Cubic MgErNi4 from first principles

This crystal was derived from MgYNi4 (F-43m) by replacing Y by Er.

Structure relaxed by PBEsol in the program VASP. Also run on that structure: PBEsol+SOC (VASP). Relaxed separately: the machine-learned potential PET-OMat-S.

Computing times, on virtual CPUs of a shared Intel Xeon server
Method | k-points | One run
PBEsol (VASP) | 9×9×9 | 1.8 min on 12 CPUs
PBEsol+SOC (VASP) | 9×9×9 | 34 min on 16 CPUs
r2SCAN (VASP) | 9×9×9 | 16 min on 12 CPUs
mBEEF (VASP) | 9×9×9 | 5.1 min on 16 CPUs
PET-OMat-S | n/a | under 1 s on 1 CPU
One run is the wall time to compute the 6-atom cell from scratch, at fixed geometry with those k-points, plus any analysis of its bands, orbitals and charges, which differs between methods.

PBEsol: Without U the 4f levels lie too near the Fermi level. PBEsol+SOC: Without U the 4f levels lie too near the Fermi level; the spins' axis needn't be the easy one; such a functional's orbital moments tend to be too small, by 30 to 50% in metallic Fe and Co and several times over in CoO; the orbital moments and any gap depend on which of an open shell's states the run finds, which needn't be the lowest. The spins were started parallel, and another order may lie lower.

Method | Formation energy (eV/atom) | Spin moment per atom (μB) | Volume per atom (Å³) | Bulk modulus (GPa)
PBEsol | −0.363 | 0.52 | 13.58 | n/a
PBEsol+SOC | n/a | 0.46 | n/a | n/a
PET-OMat-S | −0.418 | n/a | 13.99 | 129

It has no band gap in PBEsol, and the states at the Fermi level are mainly Er f and Ni d.

The measured lattice constant a is 6.963 Å (Li et al., 2020), while PBEsol gives 6.882 Å.

At 0 K, PET-OMat-S finds no imaginary vibration in a supercell of 48 atoms.

{"space_group": "F-43m (No. 216)", "abc_angstrom": [6.882, 6.882, 6.882], "angles": [90, 90, 90], "sites": [["Mg", "4c", 0.25, 0.25, 0.25], ["Ni", "16e", 0.1241, 0.1241, 0.6241], ["Er", "4a", 0, 0, 0]]}